Monoclinic PdAl2F8 from first principles

This crystal was modelled from PdB2F8 (C2/m) by replacing B by Al.

How was it computed?
Quantum ESPRESSO relaxed the cell in rev-vdW-DF2, with GBRV 1.5 ultrasoft PBE pseudopotentials, cutoffs of 50 Ry for the orbitals and 400 Ry for the density, and Gaussian smearing of 0.1 eV. That geometry also served for the hybrid HSE06 (VASP) and the hybrid HSE12s (VASP). A copy was also relaxed with r2SCAN+rVV10 (VASP).

Computing times, on virtual CPUs of a shared Intel Xeon server
Method | k-points | One run
rev-vdW-DF2 (Quantum ESPRESSO) | 5×5×6 | 3.8 min on 8 CPUs
r2SCAN+rVV10 (VASP) | 5×5×6 | not given
HSE06 (VASP) | 2×2×3 | not given
HSE12s (VASP) | 2×2×3 | not given
PBEsol+DMFT (w2dynamics) | 6×6×6 | not given
One run is the wall time to compute the 11-atom cell from scratch, at fixed geometry with those k-points, plus any analysis of its bands, orbitals and charges, which differs between methods. DMFT's k-points and times are for primitive cells, which can have fewer atoms, and one run covers its bands and all the iterations of its loop.

A machine-learned potential finds that this structure, once disturbed, distorts and gains at least 173 meV per atom. HSE12s is a refit of the screened hybrid HSE06, with more exact exchange of half the range. A review of the runs doubts the band gap from rev-vdW-DF2 (Quantum ESPRESSO), r2SCAN+rVV10 (VASP), HSE06 (VASP) and HSE12s (VASP), as a missing or small moment may come from starting with too little spin, or none. A review of the runs doubts the band gap from rev-vdW-DF2 (Quantum ESPRESSO), as the smearing may have much effect on the result.

Where are the atoms?
The crystal is monoclinic (C2/m). Its primitive cell in POSCAR format:
PdAl2F8
1.0
5.4126 -2.8812 -0.3181
5.4126 2.8812 -0.3181
-1.4318 0 5.1379
Al F Pd
2 8 1
Direct
0.2025 0.2025 0.6917
0.7975 0.7975 0.3083
0.1485 0.1485 0.3397
0.8515 0.8515 0.6603
0.3627 0.3627 0.7472
0.6373 0.6373 0.2528
0.9033 0.3513 0.7943
0.0967 0.6487 0.2057
0.6487 0.0967 0.2057
0.3513 0.9033 0.7943
0 0 0

Al has 4 F at 1.66 to 1.78 Å; Pd has 6 F at 2.00 to 2.40 Å.

What does the calculation predict?
Band gap (eV): rev-vdW-DF2 gives 0.11, HSE06 gives 2.25, r2SCAN+rVV10 gives 0.38, HSE12s gives 3.02
Formation energy (eV/atom): rev-vdW-DF2 gives −2.625, r2SCAN+rVV10 gives −2.862
Volume per atom (Å³): rev-vdW-DF2 gives 14.33, r2SCAN+rVV10 gives 12.69

The rev-vdW-DF2 gap is so narrow that the bands may be crossed or inverted. In VASP, rev-vdW-DF2 gives a volume per atom of 13.92 Å³. Dynamical mean-field theory (PBEsol+DMFT in w2dynamics; U = 5.2 eV and J = 0.7 eV on Pd d; a static U of 12 eV on F p) describes the paramagnet at 600 K. Such results depend on U and J, and a gap is typically 0.6 eV off. The paramagnet is an insulator, whose states are 90% Pd d just below the gap and 93% just above. It has a gap of about 4.6 eV and unscreened d moments of up to 1.9 μB.